Relaxed structures: Cd2Zn3STe4

In Cd2Zn3STe4, every Cd atom was replaced by Mg, Hg or Pb. Each began in the structure of Cd2Zn3STe4, and the atoms and the lattice relaxed within its symmetry.

Cd2Zn3STe4 (R3m), relaxed in r2SCAN (VASP):
{"group": "R3m", "cell": {"a": 4.342, "c": 53.724}, "sites": [["Cd", "3a", 0, 0, 0.3042], ["Cd", "3a", 0, 0, 0.498], ["S", "3a", 0, 0, 0.7497], ["Te", "3a", 0, 0, 0.1427], ["Te", "3a", 0, 0, 0.3564], ["Te", "3a", 0, 0, 0.5502], ["Te", "3a", 0, 0, 0.9488], ["Zn", "3a", 0, 0, 0.0938], ["Zn", "3a", 0, 0, 0.7064], ["Zn", "3a", 0, 0, 0.8999]]}

Mg2Zn3STe4 (R3m), relaxed in r2SCAN (VASP):
{"group": "R3m", "cell": {"a": 4.31, "c": 53.384}, "sites": [["Mg", "3a", 0, 0, 0.3035], ["Mg", "3a", 0, 0, 0.4975], ["S", "3a", 0, 0, 0.7499], ["Te", "3a", 0, 0, 0.1436], ["Te", "3a", 0, 0, 0.3557], ["Te", "3a", 0, 0, 0.5497], ["Te", "3a", 0, 0, 0.9495], ["Zn", "3a", 0, 0, 0.0942], ["Zn", "3a", 0, 0, 0.7063], ["Zn", "3a", 0, 0, 0.9001]]}

Mg2Zn3STe4 (R3m), relaxed in PBEsol (VASP):
{"group": "R3m", "cell": {"a": 4.277, "c": 53.283}, "sites": [["Mg", "3a", 0, 0, 0.5024], ["Mg", "3a", 0, 0, 0.6962], ["S", "3a", 0, 0, 0.25], ["Te", "3a", 0, 0, 0.0508], ["Te", "3a", 0, 0, 0.4501], ["Te", "3a", 0, 0, 0.6441], ["Te", "3a", 0, 0, 0.8569], ["Zn", "3a", 0, 0, 0.0999], ["Zn", "3a", 0, 0, 0.2935], ["Zn", "3a", 0, 0, 0.906]]}

Hg2Zn3STe4 (R3m), unstable to distortion according to a learned potential, relaxed in PBEsol (VASP):
{"group": "R3m", "cell": {"a": 4.321, "c": 53.24}, "sites": [["Hg", "3a", 0, 0, 0.5018], ["Hg", "3a", 0, 0, 0.6954], ["S", "3a", 0, 0, 0.2501], ["Te", "3a", 0, 0, 0.0513], ["Te", "3a", 0, 0, 0.4498], ["Te", "3a", 0, 0, 0.6435], ["Te", "3a", 0, 0, 0.8574], ["Zn", "3a", 0, 0, 0.1004], ["Zn", "3a", 0, 0, 0.2936], ["Zn", "3a", 0, 0, 0.9065]]}

Pb2Zn3STe4 (R3m), unstable to distortion according to a learned potential, relaxed in PBEsol (VASP):
{"group": "R3m", "cell": {"a": 4.219, "c": 61.342}, "sites": [["Pb", "3a", 0, 0, 0.3064], ["Pb", "3a", 0, 0, 0.4963], ["S", "3a", 0, 0, 0.7502], ["Te", "3a", 0, 0, 0.1346], ["Te", "3a", 0, 0, 0.363], ["Te", "3a", 0, 0, 0.5531], ["Te", "3a", 0, 0, 0.9446], ["Zn", "3a", 0, 0, 0.0899], ["Zn", "3a", 0, 0, 0.7112], ["Zn", "3a", 0, 0, 0.9007]]}

Pb2Zn3STe4 (R3m), held on the lattice of Cd2Zn3STe4, relaxed in r2SCAN (VASP):
{"group": "R3m", "cell": {"a": 4.343, "c": 53.722}, "sites": [["Pb", "3a", 0, 0, 0.307], ["Pb", "3a", 0, 0, 0.4971], ["S", "3a", 0, 0, 0.7519], ["Te", "3a", 0, 0, 0.1352], ["Te", "3a", 0, 0, 0.3646], ["Te", "3a", 0, 0, 0.5549], ["Te", "3a", 0, 0, 0.945], ["Zn", "3a", 0, 0, 0.0873], ["Zn", "3a", 0, 0, 0.7095], ["Zn", "3a", 0, 0, 0.8974]]}

Pb2Zn3STe4 (R3m), held on the lattice of Cd2Zn3STe4, relaxed in PBEsol (VASP):
{"group": "R3m", "cell": {"a": 4.308, "c": 53.256}, "sites": [["Pb", "3a", 0, 0, 0.3071], ["Pb", "3a", 0, 0, 0.4972], ["S", "3a", 0, 0, 0.7528], ["Te", "3a", 0, 0, 0.1349], ["Te", "3a", 0, 0, 0.3647], ["Te", "3a", 0, 0, 0.555], ["Te", "3a", 0, 0, 0.9447], ["Zn", "3a", 0, 0, 0.0866], ["Zn", "3a", 0, 0, 0.7101], ["Zn", "3a", 0, 0, 0.8968]]}
